Relaxed structures: InGaNAs

Biaxial strain was applied to InGaNAs in the (0001) plane. Positive strain is tensile. Indices refer to the conventional cell of the ordered crystal (P3m1). The atoms and the rest of the lattice relaxed, so that the only stress is the imposed one.

InGaNAs (P3m1), relaxed in PBEsol (VASP):
{"group": "P3m1", "cell": {"a": 3.605, "c": 6.618}, "sites": [["As", "1c", "2/3", "1/3", 0.8385], ["Ga", "1c", "2/3", "1/3", 0.4584], ["In", "1b", "1/3", "2/3", 0.0616], ["N", "1b", "1/3", "2/3", 0.3894]]}

InGaNAs (P3m1), +0.8% biaxial strain in the (0001) plane, relaxed in PBEsol (VASP):
{"group": "P3m1", "cell": {"a": 3.635, "c": 6.577}, "sites": [["As", "1c", "2/3", "1/3", 0.8401], ["Ga", "1c", "2/3", "1/3", 0.4581], ["In", "1b", "1/3", "2/3", 0.0603], ["N", "1b", "1/3", "2/3", 0.3895]]}

InGaNAs (P3m1), +1.6% biaxial strain in the (0001) plane, relaxed in PBEsol (VASP):
{"group": "P3m1", "cell": {"a": 3.664, "c": 6.533}, "sites": [["As", "1c", "2/3", "1/3", 0.8417], ["Ga", "1c", "2/3", "1/3", 0.4582], ["In", "1b", "1/3", "2/3", 0.0586], ["N", "1b", "1/3", "2/3", 0.3895]]}

InGaNAs (P3m1), +2.4% biaxial strain in the (0001) plane, relaxed in PBEsol (VASP):
{"group": "P3m1", "cell": {"a": 3.692, "c": 6.49}, "sites": [["As", "1c", "2/3", "1/3", 0.8433], ["Ga", "1c", "2/3", "1/3", 0.4584], ["In", "1b", "1/3", "2/3", 0.0568], ["N", "1b", "1/3", "2/3", 0.3895]]}

InGaNAs (P3m1), +2.4% biaxial strain in the (0001) plane, other dimensions held, relaxed in PBEsol (VASP):
{"group": "P3m1", "cell": {"a": 3.692, "c": 6.616}, "sites": [["As", "1c", "2/3", "1/3", 0.8434], ["Ga", "1c", "2/3", "1/3", 0.4581], ["In", "1b", "1/3", "2/3", 0.0587], ["N", "1b", "1/3", "2/3", 0.3878]]}
